Li7TaS6 (R3)

Li7TaS6 was built from Li7TaO6 (R3) by replacing O by S.

The geometry is from LDA (VASP, 520 eV cutoff) under symmetry constraints. Single-point runs followed with the hybrid HSE06@PBE (GPAW) and LAK (VASP). Values from the machine-learned potential MACE-MPA-0 follow a separate relaxation.

Computing times, on virtual CPUs of a shared server
Method | k-points | One run
LDA (VASP) | 4×4×4 | not given
LAK (VASP) | 4×4×4 | not given
HSE06@PBE (GPAW) | 3×3×3 | 1.9 min on 4 CPUs
MACE-MPA-0 | n/a | under 1 s on 1 CPU
One run is the wall time to compute the 14-atom cell from scratch, at fixed geometry with those k-points, plus any analysis of its bands, orbitals and charges, which differs between methods.

The HSE06@PBE k-mesh misses a band edge, which was reached by a step of 0.14 eV along the LDA bands. The formation energy's elemental references include the S8 molecule.

Property | Method and value
Band gap (eV) | LDA gives 1.17, HSE06@PBE gives 2.33, LAK gives 1.84
Formation energy (eV/atom) | LDA gives −1.329, MACE-MPA-0 gives −1.210
Volume per atom (Å³) | LDA gives 16.15, MACE-MPA-0 gives 17.73
Bulk modulus (GPa) | MACE-MPA-0 gives 40
Harmonic-mean hole mass (m_e) | LDA gives 0.44, LAK gives 0.53

In LDA the valence edge is mainly S p; the conduction edge is mainly Ta d.

At 0 K, MACE-MPA-0 finds no imaginary vibration at the zone centre.

The crystal is trigonal, R3 (No. 146, hexagonal axes), with a = 6.713 Å, c = 17.385 Å. Its sites are Li 9b (0.0373, 0.3432, 0.2190), 9b (0.6595, 0.0413, 0.1135), 3a (0, 0, 0.3384); S 9b (0.0326, 0.3182, 0.0797), 9b (0.3626, 0.3247, 0.2546); Ta 3a (0, 0, 0.9995). Ta has 6 S at 2.43 to 2.47 Å.